Relaxed structures: In5Ga3Te8

One point defect at a time was put into In5Ga3Te8: Te-on-Ga antisite (site 1 of 2); In vacancy (site 1 of 2); Te vacancy (next to 1 Ga and 5 In). The perfect cell has 32 atoms. Its lattice was held, and the atoms relaxed.

A neutral Te-on-Ga antisite (site 1 of 2) in In5Ga3Te8 (I4/mmm), 32-atom cell, relaxed in r2SCAN:
{"group": "Pmmm", "cell": {"a": 8.661, "b": 8.661, "c": 12.152}, "sites": [["Ga", "1a", 0, 0, 0], ["Ga", "1b", 0.5, 0, 0], ["Ga", "1d", 0.5, 0, 0.5], ["Ga", "1g", 0, 0.5, 0.5], ["Ga", "1h", 0.5, 0.5, 0.5], ["In", "8A", 0.2514, 0.2489, 0.2518], ["In", "1c", 0, 0, 0.5], ["In", "1f", 0.5, 0.5, 0], ["Te", "1e", 0, 0.5, 0], ["Te", "2q", 0, 0, 0.2478], ["Te", "2r", 0, 0.5, 0.2681], ["Te", "2s", 0.5, 0, 0.2486], ["Te", "2t", 0.5, 0.5, 0.2521], ["Te", "4y", 0.2572, 0.2375, 0], ["Te", "4z", 0.2501, 0.2537, 0.5]]}

A neutral Te-on-Ga antisite (site 1 of 2) in In5Ga3Te8 (I4/mmm), 32-atom cell, relaxed in PBEsol:
{"group": "Pmmm", "cell": {"a": 8.558, "b": 8.558, "c": 12.03}, "sites": [["Ga", "1a", 0, 0, 0], ["Ga", "1b", 0.5, 0, 0], ["Ga", "1d", 0.5, 0, 0.5], ["Ga", "1g", 0, 0.5, 0.5], ["Ga", "1h", 0.5, 0.5, 0.5], ["In", "8A", 0.2511, 0.249, 0.2516], ["In", "1c", 0, 0, 0.5], ["In", "1f", 0.5, 0.5, 0], ["Te", "1e", 0, 0.5, 0], ["Te", "2q", 0, 0, 0.2463], ["Te", "2r", 0, 0.5, 0.266], ["Te", "2s", 0.5, 0, 0.2493], ["Te", "2t", 0.5, 0.5, 0.2539], ["Te", "4y", 0.2552, 0.2369, 0], ["Te", "4z", 0.2524, 0.2545, 0.5]]}

A neutral In vacancy (site 1 of 2) in In5Ga3Te8 (I4/mmm), 32-atom cell, relaxed in r2SCAN:
{"group": "C2/m", "cell": {"a": 12.249, "b": 12.249, "c": 12.152, "beta": 90.0}, "sites": [["Ga", "4i", 0.2482, 0.5, 0.7529], ["Ga", "8j", 0.0008, 0.2523, 0.7532], ["In", "2a", 0, 0, 0], ["In", "2c", 0, 0, 0.5], ["In", "2d", 0, 0.5, 0.5], ["In", "4e", 0.25, 0.25, 0], ["In", "4f", 0.25, 0.25, 0.5], ["In", "4i", 0.2476, 0.5, 0.2472], ["Te", "4g", 0, 0.2458, 0], ["Te", "4h", 0, 0.2512, 0.5], ["Te", "4i", 0.0001, 0, 0.7512], ["Te", "4i", 0.002, 0.5, 0.7481], ["Te", "4i", 0.2467, 0, 0.0032], ["Te", "4i", 0.249, 0.5, 0.501], ["Te", "8j", 0.2495, 0.2485, 0.2489]]}

A neutral In vacancy (site 1 of 2) in In5Ga3Te8 (I4/mmm), 32-atom cell, relaxed in PBEsol:
{"group": "C2/m", "cell": {"a": 12.103, "b": 12.103, "c": 12.03, "beta": 90.0}, "sites": [["Ga", "4i", 0.2497, 0.5, 0.7521], ["Ga", "8j", 0.0007, 0.2519, 0.7529], ["In", "2a", 0, 0, 0], ["In", "2c", 0, 0, 0.5], ["In", "2d", 0, 0.5, 0.5], ["In", "4e", 0.25, 0.25, 0], ["In", "4f", 0.25, 0.25, 0.5], ["In", "4i", 0.2473, 0.5, 0.2471], ["Te", "4g", 0, 0.2482, 0], ["Te", "4h", 0, 0.2508, 0.5], ["Te", "4i", 0.0017, 0, 0.2489], ["Te", "4i", 0.0042, 0.5, 0.7503], ["Te", "4i", 0.2492, 0, 0.0048], ["Te", "4i", 0.2493, 0.5, 0.503], ["Te", "8j", 0.2495, 0.2465, 0.2495]]}

A neutral Te vacancy (next to 1 Ga and 5 In) in In5Ga3Te8 (I4/mmm), 32-atom cell, relaxed in r2SCAN:
{"group": "P4mm", "cell": {"a": 8.661, "c": 12.152}, "sites": [["Ga", "1a", 0, 0, 0.9906], ["Ga", "1b", 0.5, 0.5, 0.502], ["Ga", "2c", 0, 0.5, 0.003], ["Ga", "2c", 0, 0.5, 0.5041], ["In", "1a", 0, 0, 0.4014], ["In", "1b", 0.5, 0.5, 0.0021], ["In", "4d", 0.247, 0.247, 0.2536], ["In", "4d", 0.2487, 0.2487, 0.751], ["Te", "1a", 0, 0, 0.7586], ["Te", "1b", 0.5, 0.5, 0.2561], ["Te", "1b", 0.5, 0.5, 0.7504], ["Te", "2c", 0, 0.5, 0.2567], ["Te", "2c", 0, 0.5, 0.7561], ["Te", "4d", 0.2484, 0.2484, 0.0035], ["Te", "4d", 0.2488, 0.2488, 0.5051]]}

A neutral Te vacancy (next to 1 Ga and 5 In) in In5Ga3Te8 (I4/mmm), 32-atom cell, relaxed in PBEsol:
{"group": "P4mm", "cell": {"a": 8.558, "c": 12.03}, "sites": [["Ga", "1a", 0, 0, 0.9822], ["Ga", "1b", 0.5, 0.5, 0.5], ["Ga", "2c", 0, 0.5, 0.005], ["Ga", "2c", 0, 0.5, 0.5061], ["In", "1a", 0, 0, 0.4014], ["In", "1b", 0.5, 0.5, 0.0022], ["In", "4d", 0.2436, 0.2436, 0.2539], ["In", "4d", 0.2492, 0.2492, 0.752], ["Te", "1a", 0, 0, 0.7502], ["Te", "1b", 0.5, 0.5, 0.2567], ["Te", "1b", 0.5, 0.5, 0.7476], ["Te", "2c", 0, 0.5, 0.2578], ["Te", "2c", 0, 0.5, 0.7577], ["Te", "4d", 0.2452, 0.2452, 0.0038], ["Te", "4d", 0.2504, 0.2504, 0.5053]]}
